Relaxed structures: Sc2O3

The crystal structure of Sc2O3 was changed from C2/m to R-3, R3m or R-3c. The composition was held, and the atoms and the lattice relaxed within each structure's symmetry.

Sc2O3 (C2/m), relaxed in PBEsol (VASP):
{"group": "C2/m", "cell": {"a": 11.812, "b": 3.143, "c": 6.73, "beta": 107.35}, "sites": [["O", "4i", 0.0311, 0.5, 0.7981], ["O", "4i", 0.158, 0, 0.5235], ["O", "4i", 0.2108, 0, 0.1463], ["Sc", "4i", 0.1384, 0, 0.8219], ["Sc", "4i", 0.1466, 0.5, 0.3245]]}

Sc2O3 (C2/m), relaxed in LDA (CP2K):
{"group": "C2/m", "cell": {"a": 11.707, "b": 3.11, "c": 6.641, "beta": 107.75}, "sites": [["O", "4i", 0.0315, 0.5, 0.8004], ["O", "4i", 0.1578, 0, 0.5218], ["O", "4i", 0.2119, 0, 0.1466], ["Sc", "4i", 0.1383, 0, 0.8204], ["Sc", "4i", 0.1466, 0.5, 0.3217]]}

Sc2O3 (R-3), relaxed in PBEsol (VASP):
{"group": "R-3", "cell": {"a": 5.371, "c": 14.655}, "sites": [["O", "18f", 0.0173, 0.3068, 0.5942], ["Sc", "3a", 0, 0, 0], ["Sc", "3b", 0, 0, 0.5], ["Sc", "6c", 0, 0, 0.2998]]}

Sc2O3 (R3m), relaxed in PBEsol (VASP):
{"group": "R3m", "cell": {"a": 3.392, "c": 18.258}, "sites": [["O", "3a", 0, 0, 0.1912], ["O", "3a", 0, 0, 0.4202], ["O", "3a", 0, 0, 0.9638], ["Sc", "3a", 0, 0, 0.3086], ["Sc", "3a", 0, 0, 0.8133]]}

Sc2O3 (R3m), relaxed in LDA (CP2K):
{"group": "R3m", "cell": {"a": 3.362, "c": 17.951}, "sites": [["O", "3a", 0, 0, 0.0377], ["O", "3a", 0, 0, 0.5794], ["O", "3a", 0, 0, 0.809], ["Sc", "3a", 0, 0, 0.1857], ["Sc", "3a", 0, 0, 0.6913]]}
